Crystal record: BaIrNiAs2 (I-4m2)

The starting structure is a calculated one from the Alexandria database (agm005021493).

Our DFT code relaxed the cell in r2SCAN, with our DFT code's soft PAW datasets, plane waves to 500 eV, Gaussian smearing of 0.1 eV. That geometry also served for the hybrid HSE06 (our DFT code). A copy was also relaxed with PBEsol (our DFT code) and the machine-learned potential MACE-MPA-0.

Computing times, on virtual CPUs of a shared AMD EPYC server
Method | k-points | One run
r2SCAN (our DFT code) | 9×9×9 | 75 s on 1 CPU
r2SCAN (GPAW) | 9×9×9 | not given
PBEsol (our DFT code) | 9×9×9 | 45 s on 1 CPU
OFR2 (VASP) | 9×9×9 | not given
r2SCAN+rVV10 (our DFT code) | 9×9×9 | 42 s on 1 CPU
r2SCAN-L (VASP) | 9×9×9 | not given
HSE06 (our DFT code) | 9×9×9 | 98 s on 8 CPUs
MACE-MPA-0 | n/a | under 1 s on 1 CPU
PBEsol+DMFT (w2dynamics) | 10×10×10 | not given
One run is the wall time to compute the 5-atom cell from scratch, at fixed geometry with those k-points, plus any analysis of its bands, orbitals and charges, which differs between methods. DMFT's k-points and times are for primitive cells, which can have fewer atoms, and one run covers its bands and all the iterations of its loop.

The properties listed below are for a state with no moment on Ni. HSE06 tends to make a metal's bands too wide and its moments too large, so a GGA is often nearer to measurement. The density of states is a broadened average over interpolated bands, and can be 20% or more from the value at the Fermi level itself.

Property | Method and value
Formation energy (eV/atom) | r2SCAN gives −0.706, PBEsol gives −0.623, MACE-MPA-0 gives −0.606
Volume per atom (Å³) | r2SCAN gives 20.93, PBEsol gives 20.10, MACE-MPA-0 gives 21.48
Bulk modulus (GPa) | MACE-MPA-0 gives 64
Density of states at E_F (states/eV per atom) | r2SCAN gives 0.86, HSE06 gives 0.61, PBEsol gives 0.90
Highest phonon at Γ (cm⁻¹) | PBEsol gives 244, MACE-MPA-0 gives 210

It has no band gap in r2SCAN. It has none in HSE06 either. Dynamical mean-field theory (PBEsol+DMFT in w2dynamics; U = 8.5 eV and J = 0.93 eV on Ni d; a static U of 2 eV on As p) describes the paramagnet at 600 K. Such results depend on U and J, and some true Mott insulators stay metals. The paramagnet is a Fermi liquid. It has a mass enhancement of 1.2 and no large unscreened d moment.

At 0 K, MACE-MPA-0 finds no imaginary vibration in a supercell of 20 atoms.

data_BaIrNiAs2
_symmetry_space_group_name_H-M 'I-4m2'
_symmetry_Int_Tables_number 119
_cell_length_a 4.053
_cell_length_b 4.053
_cell_length_c 12.741
_cell_angle_alpha 90
_cell_angle_beta 90
_cell_angle_gamma 90
loop_
_atom_site_label
_atom_site_fract_x
_atom_site_fract_y
_atom_site_fract_z
Ni1 0 0.5 0.25
As1 0 0 0.3524
Ba1 0 0 0
Ir1 0.5 0 0.25